Relaxed structures: La2CuZn4Al3

One point defect at a time was put into La2CuZn4Al3: Cu-on-Al antisite (5-fold site); La-on-Zn antisite (site 3 of 3). The perfect cell has 30 atoms. Its lattice was held, and the atoms relaxed.

A neutral Cu-on-Al antisite (5-fold site) in La2CuZn4Al3 (P-4m2), 30-atom cell, relaxed in r2SCAN:
30
Lattice="-4.3437 4.3437 0 -4.3437 -8.6874 0 0 0 10.3679" pbc="T T T"
Zn -2.237 -4.395 1.197
Zn -2.107 0.051 1.197
Zn -6.516 -4.344 1.471
La -4.349 -2.181 2.504
La -4.338 2.181 2.504
La -4.344 -6.516 2.725
Al -6.479 0.03 3.725
Al -2.208 -0.03 3.725
Al -6.516 -4.344 3.996
Zn -4.222 -4.33 5.222
Zn -2.172 -2.172 5.179
Zn -6.499 -2.05 5.223
Zn -4.344 0 5.18
Zn -0.122 -0.013 5.222
Zn -2.188 2.05 5.223
Cu -4.344 -6.516 6.41
Al -4.322 -2.152 6.61
Al -4.366 2.151 6.61
La -6.516 -4.344 7.635
La -6.52 -0.013 7.872
La -2.167 0.013 7.872
Zn -4.344 -6.516 8.843
Zn -4.397 -2.235 9.154
Zn -4.291 2.235 9.154
Al -6.37 -6.382 10.361
Cu -4.462 -4.477 10.361
Cu -8.569 -4.211 10.361
Al -6.661 -2.305 10.361
Al -2.172 -2.172 10.362
Cu -4.344 0 10.365

A neutral Cu-on-Al antisite (5-fold site) in La2CuZn4Al3 (P-4m2), 30-atom cell, relaxed in PBEsol:
30
Lattice="-4.3031 4.3031 0 -4.3031 -8.6062 0 0 0 10.2829" pbc="T T T"
Cu -4.303 0 0
Zn -2.218 -4.36 1.182
Zn -2.086 0.057 1.182
Zn -6.455 -4.303 1.482
La -4.314 -2.161 2.458
La -4.292 2.161 2.458
La -4.303 -6.455 2.725
Al -6.407 0.043 3.673
Al -2.199 -0.043 3.673
Al -6.455 -4.303 3.98
Zn -2.152 -2.152 5.14
Zn -4.303 0 5.143
Zn -4.164 -4.264 5.18
Zn -6.413 -2.012 5.182
Zn -0.14 -0.039 5.18
Zn -2.193 2.012 5.182
Cu -4.303 -6.455 6.316
Al -4.269 -2.121 6.586
Al -4.337 2.121 6.586
La -6.455 -4.303 7.559
La -6.459 -0.016 7.828
La -2.147 0.016 7.828
Zn -4.303 -6.455 8.72
Zn -4.37 -2.222 9.095
Zn -4.237 2.222 9.095
Al -6.284 -6.314 10.276
Cu -4.418 -4.447 10.274
Cu -8.491 -4.159 10.274
Al -6.626 -2.293 10.276
Al -2.152 -2.152 10.277

A neutral La-on-Zn antisite (site 3 of 3) in La2CuZn4Al3 (P-4m2), 30-atom cell, relaxed in r2SCAN:
30
Lattice="-4.3437 4.3437 0 -4.3437 -8.6874 0 0 0 10.3679" pbc="T T T"
Al -2.172 -2.172 0.033
Al -5.874 -2.028 0.11
Al -2.813 2.028 0.11
Cu -4.181 -3.82 0.161
Cu -4.506 3.82 0.161
Zn -6.516 -4.344 1
Zn -6.493 -0.01 1.375
Zn -2.195 0.01 1.375
La -4.344 -6.516 2.605
La -4.265 -2.135 2.795
La -4.422 2.135 2.795
Al -6.516 -4.344 3.555
Al -2.217 -4.412 3.881
Al -2.127 0.068 3.881
Zn -6.452 -6.367 5.128
Zn -4.48 -4.419 5.122
Zn -8.551 -4.268 5.122
Zn -6.579 -2.32 5.128
Zn -2.172 -2.172 5.155
Zn -4.344 0 5.169
Al -4.372 -2.216 6.39
Al -4.316 2.216 6.39
Al -4.344 -6.516 6.575
La -6.499 -0.031 7.642
La -2.188 0.031 7.642
La -6.516 -4.344 7.866
Zn -4.126 -2.054 8.793
Zn -4.561 2.054 8.793
La -4.344 -6.516 9.677
Cu -4.344 0 10.357

A neutral La-on-Zn antisite (site 3 of 3) in La2CuZn4Al3 (P-4m2), 30-atom cell, relaxed in PBEsol:
30
Lattice="-4.3031 4.3031 0 -4.3031 -8.6062 0 0 0 10.2829" pbc="T T T"
Al -2.152 -2.152 0.044
Cu -4.137 -3.8 0.15
Al -5.822 -2.001 0.11
Al -2.784 2.001 0.11
Cu -4.469 3.8 0.15
Zn -6.455 -4.303 0.969
Zn -6.421 -0.001 1.389
Zn -2.186 0.001 1.389
La -4.303 -6.455 2.536
La -4.226 -2.116 2.765
La -4.381 2.116 2.765
Al -6.455 -4.303 3.482
Al -2.204 -4.379 3.861
Al -2.099 0.076 3.861
Zn -6.376 -6.288 5.085
Zn -4.456 -4.392 5.076
Zn -8.453 -4.214 5.076
Zn -6.534 -2.318 5.085
Zn -2.152 -2.152 5.118
Zn -4.303 0 5.134
Al -4.343 -2.206 6.335
Al -4.263 2.206 6.335
Al -4.303 -6.455 6.554
La -6.447 -0.037 7.586
La -2.16 0.037 7.586
La -6.455 -4.303 7.831
Zn -4.079 -2.025 8.714
Zn -4.528 2.025 8.714
La -4.303 -6.455 9.6
Cu -4.303 0 10.268
